Relaxed structures: MoSe2

A uniaxial stress strained MoSe2 along [11-20]. Positive strain is tensile. The atoms and the rest of the lattice relaxed, so that the only stress is the imposed one.

MoSe2 (R3m), -0.75% uniaxial strain along [11-20], relaxed in r2SCAN+D3(BJ) (VASP):
{"group": "Cm", "cell": {"a": 5.735, "b": 3.281, "c": 6.765, "beta": 106.24}, "sites": [["Mo", "2a", 0.4996, 0.5, 0], ["Se", "2a", 0.0826, 0.5, 0.7445], ["Se", "2a", 0.2511, 0.5, 0.2554]]}

MoSe2 (R3m), -0.75% uniaxial strain along [11-20], relaxed in rev-vdW-DF2 (Quantum ESPRESSO):
{"group": "Cm", "cell": {"a": 5.735, "b": 3.281, "c": 6.797, "beta": 106.22}, "sites": [["Mo", "2a", 0.4996, 0.5, 0.0001], ["Se", "2a", 0.0819, 0.5, 0.7432], ["Se", "2a", 0.2518, 0.5, 0.2566]]}

MoSe2 (R3m), +0.75% uniaxial strain along [11-20], relaxed in r2SCAN+D3(BJ) (VASP):
{"group": "Cm", "cell": {"a": 5.715, "b": 3.33, "c": 6.752, "beta": 106.53}, "sites": [["Mo", "2a", 0.0004, 0, 0], ["Se", "2a", 0.0806, 0.5, 0.7446], ["Se", "2a", 0.2523, 0.5, 0.2552]]}

MoSe2 (R3m), +0.75% uniaxial strain along [11-20], relaxed in rev-vdW-DF2 (Quantum ESPRESSO):
{"group": "Cm", "cell": {"a": 5.715, "b": 3.33, "c": 6.778, "beta": 106.46}, "sites": [["Mo", "2a", 0.0004, 0, 0.0001], ["Se", "2a", 0.0802, 0.5, 0.7432], ["Se", "2a", 0.2527, 0.5, 0.2566]]}

MoSe2 (R3m), +1.5% uniaxial strain along [11-20], relaxed in r2SCAN+D3(BJ) (VASP):
{"group": "Cm", "cell": {"a": 5.704, "b": 3.355, "c": 6.745, "beta": 106.66}, "sites": [["Mo", "2a", 0.0008, 0, 0], ["Se", "2a", 0.0798, 0.5, 0.7447], ["Se", "2a", 0.2527, 0.5, 0.2552]]}

MoSe2 (R3m), +1.5% uniaxial strain along [11-20], relaxed in rev-vdW-DF2 (Quantum ESPRESSO):
{"group": "Cm", "cell": {"a": 5.705, "b": 3.355, "c": 6.77, "beta": 106.6}, "sites": [["Mo", "2a", 0.0009, 0, 0.0001], ["Se", "2a", 0.0792, 0.5, 0.7432], ["Se", "2a", 0.2532, 0.5, 0.2566]]}

MoSe2 (R3m), +1.5% uniaxial strain along [11-20], other dimensions held, relaxed in r2SCAN+D3(BJ) (VASP):
{"group": "Cm", "cell": {"a": 5.725, "b": 3.355, "c": 6.759, "beta": 106.4}, "sites": [["Mo", "2a", 0.4994, 0.5, 0], ["Se", "2a", 0.2489, 0, 0.7459], ["Se", "2a", 0.4184, 0, 0.2542]]}

MoSe2 (R3m), +1.5% uniaxial strain along [11-20], other dimensions held, relaxed in rev-vdW-DF2 (Quantum ESPRESSO):
{"group": "Cm", "cell": {"a": 5.725, "b": 3.355, "c": 6.787, "beta": 106.33}, "sites": [["Mo", "2a", 0.4993, 0.5, 0], ["Se", "2a", 0.2485, 0, 0.7446], ["Se", "2a", 0.4189, 0, 0.2556]]}
